MgBi2O6 (P-31m)

This crystal was modelled from MgAs2O6 (P-31m; itself a constructed crystal) by replacing As by Bi.

Structure relaxed by r2SCAN in the program VASP. Also run on that structure: the hybrid HSE06 (VASP).

Computing times, on virtual CPUs of a shared Intel Xeon server
Method | k-points | One run
r2SCAN (VASP) | 6×6×6 | 3.5 min on 1 CPU
r2SCAN+D4 (VASP) | 6×6×6 | 3.7 min on 1 CPU
HSE12s (VASP) | 4×4×3 | 7.9 min on 4 CPUs
HSE06 (VASP) | 4×4×3 | 7.1 min on 4 CPUs
One run is the wall time to compute the 9-atom cell from scratch, at fixed geometry with those k-points, plus any analysis of its bands, orbitals and charges, which differs between methods.

Spin-orbit coupling is left out of the properties listed below, though the crystal holds Bi. For the thermal conductivity, force constants were fitted to randomly displaced supercells, with k-meshes of their own, for the phonons' Boltzmann equation with three-phonon, four-phonon and isotope scattering. The crystal is perfect, ordered and at its 0 K volume, and conduction and scattering by electrons are left out. With r2SCAN or PBEsol, half of about 90 measured crystals came within a fifth and nine in ten within a factor of 2, not counting the softest and most anharmonic, for which no value is given. Heat that tunnels between modes is added, by Wigner's formula. Where no program gave Born charges under r2SCAN, PBEsol's were used, which in eleven tests changed a value by up to 4%. A learned potential lacks long-range dipole forces, and is typically 10 to 25% from DFT. A review of the runs doubts the band gap from LDA (SIESTA), as the k-points may have missed a band edge, or a crossing of bands.

{"space_group": "P-31m (No. 162)", "abc_angstrom": [5.451, 5.451, 4.503], "angles": [90, 90, 120], "sites": [["O", "6k", 0, 0.3396, 0.252], ["Mg", "1a", 0, 0, 0], ["Bi", "2d", 0.3333, 0.6667, 0.5]]}

Property | Method and value
Band gap (eV) | r2SCAN gives 0.77, HSE06 gives 1.76
Formation energy (eV/atom) | r2SCAN gives −1.314
Volume per atom (Å³) | r2SCAN gives 12.87
Mean lattice thermal conductivity at 300 K (W/(m K)) | r2SCAN gives 6.8

In r2SCAN the gap is nearly direct; the valence edge is mainly O p; the conduction edge is mainly O p and Bi s. Local-orbital LDA in the program SIESTA disagrees on the band gap, giving 0.03 eV. PBEsol in the program VASP disagrees on the band gap, giving 0.26 eV.

A sample of this composition has been made, with a cell that fits P42/mnm (quoted by Rahman et al., 2016).

At 0 K, r2SCAN finds no imaginary vibration at the zone centre.